Relaxed structures: PbZrO2Se

In PbZrO2Se, every Zr atom was replaced by V or Sn. Each began in the structure of PbZrO2Se, and the atoms and the lattice relaxed within its symmetry.

PbZrO2Se (P4/mmm), unstable to distortion according to a learned potential, relaxed in PBE (Quantum ESPRESSO):
{"group": "P4/mmm", "cell": {"a": 4.177, "c": 5.529}, "sites": [["O", "2e", 0, 0.5, 0.5], ["Pb", "1a", 0, 0, 0], ["Se", "1c", 0.5, 0.5, 0], ["Zr", "1d", 0.5, 0.5, 0.5]]}

PbSnO2Se (P4/mmm), unstable to distortion according to a learned potential, relaxed in PBE (Quantum ESPRESSO):
{"group": "P4/mmm", "cell": {"a": 4.183, "c": 5.415}, "sites": [["O", "2e", 0, 0.5, 0.5], ["Pb", "1a", 0, 0, 0], ["Se", "1c", 0.5, 0.5, 0], ["Sn", "1d", 0.5, 0.5, 0.5]]}

PbVO2Se (P4/mmm), held on the lattice of PbZrO2Se, spin-polarized, relaxed in PBE (Quantum ESPRESSO):
{"group": "P4/mmm", "cell": {"a": 4.177, "c": 5.53}, "sites": [["O", "2e", 0, 0.5, 0.5], ["Pb", "1a", 0, 0, 0], ["Se", "1c", 0.5, 0.5, 0], ["V", "1d", 0.5, 0.5, 0.5]]}
